Monoclinic Mg2Cd4SeTe5 from first principles

Mg2Cd4SeTe5 was built from Cd6SeTe5 (Cm; itself made from CdTe by substitution) by replacing 33.3% of the Cd by Mg in an ordered pattern.

The geometry is from PBEsol (VASP, 450 eV cutoff) under symmetry constraints. Single-point runs followed with the hybrid HSE06@PBE (GPAW). Values from the machine-learned potential MACE-MPA-0+D3(BJ) follow a separate relaxation.

Computing times, on virtual CPUs of a shared server
Method | k-points | One run
PBEsol (VASP) | 5×5×3 | not given
r2SCAN (GPAW) | 5×5×3 | 11 min on 8 CPUs
HSE06@PBE (GPAW) | 3×3×2 | 7.5 min on 4 CPUs
MACE-MPA-0+D3(BJ) | n/a | under 1 s on 1 CPU
One run is the wall time to compute the 12-atom cell from scratch, at fixed geometry with those k-points, plus any analysis of its bands, orbitals and charges, which differs between methods.

Spin-orbit coupling is left out of the properties listed below, though the crystal holds Te.

The crystal is monoclinic (Cm). Its primitive cell in extended XYZ format, in Å:
12
Lattice="11.7247 -2.27 -0.0026 11.7247 2.27 -0.0026 -0.0017 0 7.4021" pbc="T T T"
Se 10.417 0 4.583
Cd 2.589 0 0.01
Cd 5.202 0 3.725
Cd 10.436 0 7.242
Cd 20.97 0 3.719
Mg 12.864 0 3.773
Mg 18.259 0 0.028
Te 2.526 0 4.609
Te 12.995 0 0.974
Te 18.306 0 4.649
Te 5.235 0 0.922
Te 20.89 0 0.895

At 0 K, MACE-MPA-0+D3(BJ) finds no imaginary vibration in a supercell of 24 atoms. Its PBEsol energy of mixing from Cd6SeTe5 and Mg6SeTe5 in the Cm structure is +5 meV/atom.

Property | Method and value
Band gap (eV) | PBEsol gives 0.98, HSE06@PBE gives 1.81
Formation energy (eV/atom) | PBEsol gives −0.554, MACE-MPA-0+D3(BJ) gives −0.546
Volume per atom (Å³) | PBEsol gives 32.83, MACE-MPA-0+D3(BJ) gives 33.38
Bulk modulus (GPa) | MACE-MPA-0+D3(BJ) gives 39

In PBEsol the gap is direct; the valence edge is mainly Te p; the conduction edge is mainly Cd s and Te s.